Relaxed structures from a DFT study of interstitial Na in CdS (F-43m)

They can include metastable forms and reference structures, such as a clean host or a free molecule. Learned potentials proposed many of the starting structures, and made any amorphous part.

A periodic cell (Cd27NaS27, charge +1), relaxed in r2SCAN:
55
Lattice="-8.8163 0 8.8163 0 8.8163 8.8163 -8.8163 8.8163 0" pbc="T T T"
Cd -2.926 2.927 0.048
Cd -0.049 0.049 0.052
Cd -5.905 5.904 0.145
Cd -2.92 0.051 2.924
Cd -0.044 2.925 2.931
Cd -5.887 2.961 2.951
Cd -8.829 5.902 2.962
Cd -2.961 5.882 2.955
Cd -5.902 8.828 2.963
S -4.42 4.41 4.419
S -7.353 7.345 4.424
S -10.293 10.288 4.436
Cd -5.898 0.154 5.887
Cd -8.827 2.955 5.905
Cd -2.955 2.957 5.881
Cd -11.638 5.89 5.889
Cd -5.884 5.883 5.886
Cd -0.149 5.901 5.893
Cd -8.816 8.818 5.881
Cd -2.955 8.826 5.905
Cd -5.886 11.643 5.892
S -7.352 4.411 7.356
S -4.419 7.346 7.356
S -10.273 7.364 7.38
S -13.219 10.309 7.379
S -7.368 10.268 7.376
S -10.314 13.214 7.377
Cd -5.901 2.957 8.829
Cd -8.817 5.872 8.824
Cd -2.954 5.903 8.826
Cd -11.76 8.829 8.828
Cd -5.873 8.818 8.823
Cd -8.829 11.759 8.826
S -10.296 4.422 10.303
S -13.22 7.375 10.319
S -7.373 7.366 10.279
S -16.169 10.294 10.305
S -10.297 10.292 10.29
S -4.429 10.291 10.301
S -13.215 13.211 10.282
S -7.383 13.215 10.316
S -10.299 16.164 10.304
Cd -5.881 5.89 11.64
Cd -8.837 8.835 11.749
Cd -11.759 11.757 11.761
S -10.319 7.376 13.214
S -13.216 10.274 13.225
S -7.385 10.312 13.213
S -16.189 13.215 13.227
S -10.281 13.209 13.224
S -13.218 16.186 13.225
Na -14.71 14.714 14.709
S -10.301 10.295 16.174
S -13.223 13.218 16.198
S -16.199 16.193 16.194

A periodic cell (Cd27NaS27, charge +1), relaxed in r2SCAN:
55
Lattice="-8.8163 0 8.8163 0 8.8163 8.8163 -8.8163 8.8163 0" pbc="T T T"
Cd -2.934 0.066 2.931
Cd -8.837 5.944 2.932
Cd -3.099 5.779 3.107
S -7.376 7.399 4.414
S -10.278 10.33 4.408
S -4.5 4.36 4.499
Cd -11.757 5.935 5.894
Cd -5.897 5.985 5.881
Cd -8.832 8.875 5.906
Cd -11.694 11.802 5.89
S -7.276 4.362 7.278
S -4.412 7.404 7.345
S -13.326 10.413 7.268
S -10.295 7.395 7.415
S -7.354 10.336 7.352
S -10.286 13.281 7.362
Cd -8.684 5.781 8.661
Cd -11.938 9.015 8.686
Cd -8.818 0.061 8.816
Cd -11.762 3.005 8.819
Cd -14.699 5.918 8.825
Cd -2.947 5.95 8.816
Cd -5.897 8.868 8.813
Cd -8.837 11.793 8.82
Cd -14.696 11.813 8.906
S -10.297 4.514 10.292
S -13.187 7.384 10.3
Na -10.311 7.408 10.3
S -7.399 7.375 10.28
S -16.177 10.326 10.307
S -10.279 10.251 10.294
S -4.411 10.325 10.276
S -13.204 13.276 10.303
S -7.374 13.27 10.285
S -10.291 16.221 10.281
Cd -5.89 11.803 11.692
Cd -8.821 3.02 11.76
Cd -5.883 5.929 11.759
Cd -14.706 8.86 11.77
Cd -11.743 11.784 11.755
Cd -8.633 9.007 11.892
S -10.29 7.397 13.165
S -13.235 10.334 13.217
S -16.166 13.281 13.23
S -10.299 13.278 13.22
S -13.209 16.202 13.216
S -7.26 10.402 13.322
Cd -8.836 5.937 14.682
Cd -11.769 8.879 14.677
Cd -14.697 11.812 14.695
Cd -8.891 11.805 14.693
Cd -14.696 17.594 14.7
S -10.305 10.323 16.17
S -13.228 13.274 16.168
S -16.179 16.19 16.18

A periodic cell (Cd64NaS64, charge +1), relaxed in r2SCAN:
129
Lattice="-11.755 0 11.755 0 11.755 11.755 -11.755 11.755 0" pbc="T T T"
Cd -0.04 0.043 0.039
Cd -2.941 2.943 0.01
Cd -5.845 5.847 0.036
Cd -8.825 8.825 0.15
Cd -2.94 0.01 2.943
Cd -5.872 2.942 2.941
Cd -0.007 2.943 2.943
Cd -2.94 5.874 2.941
Cd -8.81 5.87 2.957
Cd -11.769 8.828 2.96
Cd -5.869 8.811 2.958
Cd -8.826 11.77 2.961
S -4.409 4.408 4.412
S -7.348 7.347 4.411
S -10.286 10.285 4.412
S -13.224 13.224 4.412
Cd -5.841 0.039 5.843
Cd -0.034 5.847 5.846
Cd -2.939 2.942 5.875
Cd -8.81 2.962 5.865
Cd -11.753 5.884 5.882
Cd -5.88 5.88 5.878
Cd -14.677 8.825 5.869
Cd -8.818 8.819 5.883
Cd -2.96 8.811 5.866
Cd -11.756 11.757 5.88
Cd -5.882 11.754 5.882
Cd -8.824 14.678 5.87
S -7.348 4.409 7.348
S -10.286 7.346 7.348
S -4.411 7.347 7.348
S -13.222 10.284 7.349
S -7.347 10.284 7.348
S -10.284 13.221 7.349
S -16.16 13.226 7.354
S -13.225 16.16 7.353
Cd -8.819 0.155 8.816
Cd -11.769 2.961 8.824
Cd -5.867 2.96 8.809
Cd -14.675 5.868 8.827
Cd -8.817 5.884 8.817
Cd -2.958 5.869 8.809
Cd -17.486 8.82 8.817
Cd -11.75 8.818 8.818
Cd -5.883 8.818 8.817
Cd -0.15 8.822 8.818
Cd -14.674 11.767 8.81
Cd -8.816 11.752 8.818
Cd -2.959 11.769 8.824
Cd -11.765 14.677 8.81
Cd -5.866 14.677 8.827
Cd -8.815 17.491 8.819
S -10.286 4.408 10.286
S -13.221 7.345 10.288
S -7.347 7.346 10.286
S -16.135 10.305 10.309
S -10.284 10.283 10.287
S -4.41 10.284 10.286
S -13.223 13.223 10.292
S -7.346 13.221 10.287
S -19.082 13.25 10.308
S -10.304 16.136 10.308
S -16.163 16.163 10.291
S -13.251 19.081 10.307
Cd -8.825 2.96 11.768
Cd -11.754 5.878 11.757
Cd -5.882 5.883 11.752
Cd -14.673 8.809 11.768
Cd -8.816 8.817 11.752
Cd -2.958 8.827 11.767
Cd -17.622 11.767 11.766
Cd -11.75 11.752 11.752
Cd -5.877 11.756 11.757
Cd -14.694 14.696 11.755
Cd -8.807 14.676 11.768
Cd -11.765 17.623 11.764
S -13.224 4.409 13.227
S -10.284 7.345 13.224
S -16.161 7.351 13.23
S -13.223 10.289 13.226
S -7.346 10.283 13.224
S -22.038 13.229 13.23
S -16.159 13.228 13.228
S -10.289 13.223 13.226
S -4.41 13.223 13.227
S -19.096 16.162 13.226
S -13.228 16.159 13.228
S -7.351 16.161 13.229
S -16.163 19.096 13.225
S -13.229 22.038 13.229
S -19.083 10.308 13.253
S -10.309 19.082 13.252
Cd -8.823 5.868 14.677
Cd -11.765 8.809 14.676
Cd -5.865 8.826 14.676
Cd -14.695 11.757 14.693
Cd -8.808 11.767 14.676
Cd -17.632 14.695 14.694
Cd -11.756 14.696 14.692
Cd -14.693 17.634 14.693
S -10.305 10.304 16.138
S -19.08 19.079 16.139
S -13.227 7.351 16.163
S -16.164 10.291 16.163
S -19.097 13.225 16.165
S -13.229 13.228 16.158
S -7.352 13.227 16.162
S -22.036 16.161 16.164
S -16.159 16.158 16.159
S -10.292 16.164 16.163
S -13.226 19.097 16.165
S -16.161 22.036 16.163
Cd -8.812 8.819 17.487
Cd -11.767 11.767 17.618
Cd -14.694 14.695 17.632
Cd -17.62 17.621 17.623
S -13.253 10.308 19.08
S -16.164 13.225 19.098
S -10.31 13.252 19.079
S -19.081 16.137 19.085
S -13.226 16.163 19.097
S -22.055 19.088 19.09
S -16.138 19.08 19.085
S -19.086 22.057 19.089
Na -20.572 20.575 20.573
S -13.23 13.229 22.038
S -16.162 16.161 22.04
S -19.089 19.09 22.06
S -22.059 22.06 22.057

A periodic cell (Cd27NaS27, charge +1), relaxed in HSE06:
55
Lattice="-8.8163 0 8.8163 0 8.8163 8.8163 -8.8163 8.8163 0" pbc="T T T"
Cd -2.926 2.927 0.048
Cd -0.049 0.049 0.052
Cd -5.905 5.904 0.145
Cd -2.92 0.051 2.924
Cd -0.044 2.925 2.931
Cd -5.887 2.961 2.951
Cd -8.829 5.902 2.962
Cd -2.961 5.882 2.955
Cd -5.902 8.828 2.963
S -4.42 4.41 4.419
S -7.353 7.345 4.424
S -10.293 10.288 4.436
Cd -5.898 0.154 5.887
Cd -8.827 2.955 5.905
Cd -2.955 2.957 5.881
Cd -11.638 5.89 5.889
Cd -5.884 5.883 5.886
Cd -0.149 5.901 5.893
Cd -8.816 8.818 5.881
Cd -2.955 8.826 5.905
Cd -5.886 11.643 5.892
S -7.352 4.411 7.356
S -4.419 7.346 7.356
S -10.273 7.364 7.38
S -13.219 10.309 7.379
S -7.368 10.268 7.376
S -10.314 13.214 7.377
Cd -5.901 2.957 8.829
Cd -8.817 5.872 8.824
Cd -2.954 5.903 8.826
Cd -11.76 8.829 8.828
Cd -5.873 8.818 8.823
Cd -8.829 11.759 8.826
S -10.296 4.422 10.303
S -13.22 7.375 10.319
S -7.373 7.366 10.279
S -16.169 10.294 10.305
S -10.297 10.292 10.29
S -4.429 10.291 10.301
S -13.215 13.211 10.282
S -7.383 13.215 10.316
S -10.299 16.164 10.304
Cd -5.881 5.89 11.64
Cd -8.837 8.835 11.749
Cd -11.759 11.757 11.761
S -10.319 7.376 13.214
S -13.216 10.274 13.225
S -7.385 10.312 13.213
S -16.189 13.215 13.227
S -10.281 13.209 13.224
S -13.218 16.186 13.225
Na -14.71 14.714 14.709
S -10.301 10.295 16.174
S -13.223 13.218 16.198
S -16.199 16.193 16.194

A periodic cell (Cd27NaS27, net moment 1 μB), relaxed in HSE06:
55
Lattice="-8.8163 0 8.8163 0 8.8163 8.8163 -8.8163 8.8163 0" pbc="T T T"
Cd -2.926 2.927 0.048
Cd -0.049 0.049 0.052
Cd -5.905 5.904 0.145
Cd -2.92 0.051 2.924
Cd -0.044 2.925 2.931
Cd -5.887 2.961 2.951
Cd -8.829 5.902 2.962
Cd -2.961 5.882 2.955
Cd -5.902 8.828 2.963
S -4.42 4.41 4.419
S -7.353 7.345 4.424
S -10.293 10.288 4.436
Cd -5.898 0.154 5.887
Cd -8.827 2.955 5.905
Cd -2.955 2.957 5.881
Cd -11.638 5.89 5.889
Cd -5.884 5.883 5.886
Cd -0.149 5.901 5.893
Cd -8.816 8.818 5.881
Cd -2.955 8.826 5.905
Cd -5.886 11.643 5.892
S -7.352 4.411 7.356
S -4.419 7.346 7.356
S -10.273 7.364 7.38
S -13.219 10.309 7.379
S -7.368 10.268 7.376
S -10.314 13.214 7.377
Cd -5.901 2.957 8.829
Cd -8.817 5.872 8.824
Cd -2.954 5.903 8.826
Cd -11.76 8.829 8.828
Cd -5.873 8.818 8.823
Cd -8.829 11.759 8.826
S -10.296 4.422 10.303
S -13.22 7.375 10.319
S -7.373 7.366 10.279
S -16.169 10.294 10.305
S -10.297 10.292 10.29
S -4.429 10.291 10.301
S -13.215 13.211 10.282
S -7.383 13.215 10.316
S -10.299 16.164 10.304
Cd -5.881 5.89 11.64
Cd -8.837 8.835 11.749
Cd -11.759 11.757 11.761
S -10.319 7.376 13.214
S -13.216 10.274 13.225
S -7.385 10.312 13.213
S -16.189 13.215 13.227
S -10.281 13.209 13.224
S -13.218 16.186 13.225
Na -14.71 14.714 14.709
S -10.301 10.295 16.174
S -13.223 13.218 16.198
S -16.199 16.193 16.194

A periodic cell (Cd27NaS27, charge +1), relaxed in DD-RSH-CAM:
55
Lattice="-8.8163 0 8.8163 0 8.8163 8.8163 -8.8163 8.8163 0" pbc="T T T"
Cd -0.039 0.042 0.044
Cd -2.935 2.936 0.037
Cd -5.901 5.902 0.154
Cd -2.929 0.041 2.932
Cd -0.034 2.934 2.937
Cd -5.883 2.958 2.952
Cd -8.829 5.901 2.957
Cd -2.958 5.881 2.954
Cd -5.901 8.828 2.959
S -4.419 4.411 4.42
S -7.355 7.347 4.423
S -10.293 10.289 4.429
Cd -5.894 0.161 5.888
Cd -8.828 2.954 5.903
Cd -2.954 2.955 5.88
Cd -11.631 5.892 5.889
Cd -5.886 5.886 5.889
Cd -0.155 5.898 5.892
Cd -8.82 8.821 5.882
Cd -2.954 8.827 5.902
Cd -5.887 11.635 5.892
S -7.355 4.41 7.359
S -4.417 7.347 7.359
S -10.274 7.367 7.381
S -13.217 10.31 7.379
S -7.372 10.27 7.379
S -10.315 13.212 7.377
Cd -5.899 2.954 8.829
Cd -8.821 5.874 8.825
Cd -2.952 5.899 8.828
Cd -11.76 8.833 8.832
Cd -5.875 8.821 8.824
Cd -8.834 11.76 8.83
S -10.296 4.416 10.302
S -13.218 7.374 10.319
S -7.374 7.368 10.279
S -16.173 10.294 10.306
S -10.297 10.291 10.293
S -4.423 10.291 10.3
S -13.216 13.21 10.282
S -7.38 13.213 10.316
S -10.3 16.168 10.303
Cd -5.883 5.891 11.631
Cd -8.838 8.835 11.752
Cd -11.758 11.757 11.759
S -10.319 7.374 13.215
S -13.217 10.274 13.221
S -7.383 10.311 13.213
S -16.177 13.228 13.237
S -10.28 13.21 13.221
S -13.231 16.175 13.236
Na -14.709 14.713 14.71
S -10.301 10.293 16.179
S -13.236 13.231 16.186
S -16.185 16.181 16.183

A periodic cell (Cd27NaS27, net moment 1 μB), relaxed in DD-RSH-CAM:
55
Lattice="-8.8163 0 8.8163 0 8.8163 8.8163 -8.8163 8.8163 0" pbc="T T T"
Cd -0.038 0.04 0.043
Cd -2.936 2.937 0.036
Cd -5.901 5.901 0.151
Cd -2.93 0.04 2.934
Cd -0.033 2.934 2.939
Cd -5.884 2.957 2.951
Cd -8.829 5.9 2.957
Cd -2.957 5.881 2.953
Cd -5.901 8.828 2.958
S -4.419 4.411 4.42
S -7.355 7.347 4.423
S -10.293 10.29 4.429
Cd -5.894 0.156 5.888
Cd -8.828 2.953 5.902
Cd -2.954 2.954 5.881
Cd -11.634 5.891 5.889
Cd -5.886 5.886 5.889
Cd -0.152 5.897 5.892
Cd -8.82 8.822 5.882
Cd -2.954 8.828 5.903
Cd -5.887 11.636 5.892
S -7.354 4.41 7.359
S -4.417 7.347 7.359
S -10.273 7.368 7.382
S -13.217 10.312 7.379
S -7.373 10.269 7.38
S -10.317 13.212 7.377
Cd -5.899 2.953 8.829
Cd -8.821 5.874 8.826
Cd -2.951 5.899 8.829
Cd -11.761 8.833 8.83
Cd -5.875 8.822 8.825
Cd -8.834 11.761 8.83
S -10.296 4.417 10.302
S -13.218 7.375 10.32
S -7.375 7.369 10.278
S -16.173 10.295 10.305
S -10.297 10.29 10.292
S -4.424 10.292 10.3
S -13.215 13.209 10.28
S -7.382 13.213 10.318
S -10.3 16.169 10.303
Cd -5.883 5.89 11.635
Cd -8.837 8.834 11.754
Cd -11.758 11.758 11.759
S -10.32 7.375 13.215
S -13.216 10.272 13.22
S -7.383 10.313 13.213
S -16.178 13.226 13.237
S -10.279 13.21 13.22
S -13.229 16.177 13.234
Na -14.709 14.713 14.71
S -10.301 10.294 16.179
S -13.235 13.23 16.187
S -16.187 16.182 16.185
